Relaxed structures: TiWO5

Shear strain was applied to TiWO5 between [010] and [100]. The strain is the decrease of the right angle between them, in hundredths of a radian. Indices refer to the conventional cell of the ordered crystal (Pmn21). Only the atoms relaxed in the strained cells.

TiWO5 (Pmn21), +0.75% shear strain between [010] and [100], relaxed in r2SCAN (VASP):
{"group": "P2_1", "cell": {"a": 3.792, "b": 12.578, "c": 3.874, "beta": 90.43}, "sites": [["O", "2a", 0.2495, 0.192, 0.0008], ["O", "2a", 0.2497, 0.4918, 0.0139], ["O", "2a", 0.2503, 0.3475, 0.5242], ["O", "2a", 0.2504, 0.8257, 0.989], ["O", "2a", 0.2513, 0.6476, 0.5012], ["Ti", "2a", 0.2505, 0.6462, 0.0613], ["W", "2a", 0.2496, 0.3493, 0.0689]]}

TiWO5 (Pmn21), +0.75% shear strain between [010] and [100], relaxed in PBE (VASP):
{"group": "P2_1", "cell": {"a": 3.814, "b": 12.692, "c": 3.918, "beta": 90.43}, "sites": [["O", "2a", 0.2495, 0.1924, 0.0016], ["O", "2a", 0.2496, 0.4917, 0.0138], ["O", "2a", 0.2504, 0.348, 0.522], ["O", "2a", 0.2505, 0.8267, 0.9882], ["O", "2a", 0.2515, 0.6461, 0.4963], ["Ti", "2a", 0.2505, 0.6456, 0.0628], ["W", "2a", 0.2495, 0.3495, 0.069]]}

TiWO5 (Pmn21), +1.5% shear strain between [010] and [100], relaxed in r2SCAN (VASP):
{"group": "P2_1", "cell": {"a": 3.792, "b": 12.578, "c": 3.874, "beta": 90.86}, "sites": [["O", "2a", 0.2491, 0.192, 0.0008], ["O", "2a", 0.2494, 0.4918, 0.014], ["O", "2a", 0.2507, 0.3475, 0.5244], ["O", "2a", 0.2508, 0.8257, 0.9888], ["O", "2a", 0.2526, 0.6476, 0.5011], ["Ti", "2a", 0.251, 0.6462, 0.0613], ["W", "2a", 0.2492, 0.3493, 0.0691]]}

TiWO5 (Pmn21), +1.5% shear strain between [010] and [100], relaxed in PBE (VASP):
{"group": "P2_1", "cell": {"a": 3.814, "b": 12.692, "c": 3.918, "beta": 90.86}, "sites": [["O", "2a", 0.2489, 0.1925, 0.0016], ["O", "2a", 0.2492, 0.4917, 0.0138], ["O", "2a", 0.2506, 0.348, 0.5221], ["O", "2a", 0.2511, 0.8267, 0.9881], ["O", "2a", 0.2532, 0.6461, 0.4964], ["Ti", "2a", 0.2511, 0.6456, 0.0629], ["W", "2a", 0.2488, 0.3495, 0.0691]]}

TiWO5 (Pmn21), +2.25% shear strain between [010] and [100], relaxed in r2SCAN (VASP):
{"group": "P2_1", "cell": {"a": 3.792, "b": 12.578, "c": 3.874, "beta": 91.29}, "sites": [["O", "2a", 0.2484, 0.192, 0.0008], ["O", "2a", 0.249, 0.4918, 0.0139], ["O", "2a", 0.2506, 0.3475, 0.5244], ["O", "2a", 0.2516, 0.8257, 0.9888], ["O", "2a", 0.2542, 0.6475, 0.5011], ["Ti", "2a", 0.2518, 0.6462, 0.0613], ["W", "2a", 0.2481, 0.3493, 0.0691]]}

TiWO5 (Pmn21), +2.25% shear strain between [010] and [100], relaxed in PBE (VASP):
{"group": "P2_1", "cell": {"a": 3.814, "b": 12.692, "c": 3.919, "beta": 91.29}, "sites": [["O", "2a", 0.2484, 0.1925, 0.0015], ["O", "2a", 0.2488, 0.4917, 0.0137], ["O", "2a", 0.251, 0.348, 0.522], ["O", "2a", 0.2516, 0.8267, 0.9881], ["O", "2a", 0.2547, 0.646, 0.4964], ["Ti", "2a", 0.2516, 0.6456, 0.0629], ["W", "2a", 0.2484, 0.3495, 0.0691]]}
